Relaxed structures: MnRh5

One point defect at a time was put into MnRh5: Mn vacancy; Rh vacancy (site 2 of 3). The perfect cell has 48 atoms. Its lattice was held, and the atoms relaxed.

MnRh5 (P4/mmm), spin-polarized, relaxed in r2SCAN:
{"group": "P4/mmm", "cell": {"a": 2.699, "c": 11.259}, "sites": [["Mn", "1a", 0, 0, 0], ["Rh", "1d", 0.5, 0.5, 0.5], ["Rh", "2g", 0, 0, 0.3321], ["Rh", "2h", 0.5, 0.5, 0.1631]]}

MnRh5 (P4/mmm), spin-polarized, relaxed in PBEsol:
{"group": "P4/mmm", "cell": {"a": 2.666, "c": 11.142}, "sites": [["Mn", "1a", 0, 0, 0], ["Rh", "1d", 0.5, 0.5, 0.5], ["Rh", "2g", 0, 0, 0.3311], ["Rh", "2h", 0.5, 0.5, 0.1576]]}

A neutral Mn vacancy in MnRh5 (P4/mmm), 48-atom cell, spin-polarized, relaxed in r2SCAN:
{"group": "I4/mmm", "cell": {"a": 7.634, "c": 22.519}, "sites": [["Mn", "2b", 0, 0, 0.5], ["Mn", "4c", 0, 0.5, 0], ["Mn", "8h", 0.2418, 0.2418, 0], ["Rh", "4e", 0, 0, 0.1659], ["Rh", "4e", 0, 0, 0.3343], ["Rh", "8g", 0, 0.5, 0.1652], ["Rh", "16m", 0.2493, 0.2493, 0.3341], ["Rh", "16n", 0, 0.2483, 0.082], ["Rh", "16n", 0, 0.25, 0.4192], ["Rh", "16n", 0, 0.2505, 0.2497]]}

A neutral Mn vacancy in MnRh5 (P4/mmm), 48-atom cell, spin-polarized, relaxed in PBEsol:
{"group": "I4/mmm", "cell": {"a": 7.541, "c": 22.284}, "sites": [["Mn", "2a", 0, 0, 0], ["Mn", "4c", 0, 0.5, 0], ["Mn", "8h", 0.2491, 0.2491, 0.5], ["Rh", "4e", 0, 0, 0.1655], ["Rh", "4e", 0, 0, 0.3354], ["Rh", "8g", 0, 0.5, 0.1643], ["Rh", "16m", 0.2499, 0.2499, 0.1654], ["Rh", "16n", 0, 0.2481, 0.4222], ["Rh", "16n", 0, 0.2495, 0.0786], ["Rh", "16n", 0, 0.2506, 0.2504]]}

A neutral Rh vacancy (site 2 of 3) in MnRh5 (P4/mmm), 48-atom cell, spin-polarized, relaxed in r2SCAN:
{"group": "I4mm", "cell": {"a": 7.634, "c": 22.519}, "sites": [["Mn", "2a", 0, 0, 0.0002], ["Mn", "2a", 0, 0, 0.4993], ["Mn", "4b", 0, 0.5, 0.4982], ["Mn", "8c", 0.2496, 0.2496, 0.4999], ["Rh", "2a", 0, 0, 0.1671], ["Rh", "2a", 0, 0, 0.6662], ["Rh", "2a", 0, 0, 0.8338], ["Rh", "4b", 0, 0.5, 0.1666], ["Rh", "4b", 0, 0.5, 0.3341], ["Rh", "8c", 0.249, 0.249, 0.3341], ["Rh", "8c", 0.2497, 0.2497, 0.1664], ["Rh", "8d", 0, 0.2463, 0.4163], ["Rh", "8d", 0, 0.2475, 0.2513], ["Rh", "8d", 0, 0.249, 0.9188], ["Rh", "8d", 0, 0.2501, 0.75], ["Rh", "8d", 0, 0.2504, 0.5813], ["Rh", "8d", 0, 0.2507, 0.0822]]}

A neutral Rh vacancy (site 2 of 3) in MnRh5 (P4/mmm), 48-atom cell, spin-polarized, relaxed in PBEsol:
{"group": "I4mm", "cell": {"a": 7.541, "c": 22.284}, "sites": [["Mn", "2a", 0, 0, 0.499], ["Mn", "2a", 0, 0, 0.9999], ["Mn", "4b", 0, 0.5, 0.4986], ["Mn", "8c", 0.2498, 0.2498, 0.4999], ["Rh", "2a", 0, 0, 0.1663], ["Rh", "2a", 0, 0, 0.6659], ["Rh", "2a", 0, 0, 0.8345], ["Rh", "4b", 0, 0.5, 0.166], ["Rh", "4b", 0, 0.5, 0.3345], ["Rh", "8c", 0.2482, 0.2482, 0.3346], ["Rh", "8c", 0.2498, 0.2498, 0.1658], ["Rh", "8d", 0, 0.2474, 0.2511], ["Rh", "8d", 0, 0.2488, 0.42], ["Rh", "8d", 0, 0.2495, 0.9214], ["Rh", "8d", 0, 0.2502, 0.75], ["Rh", "8d", 0, 0.2503, 0.5783], ["Rh", "8d", 0, 0.2509, 0.0793]]}
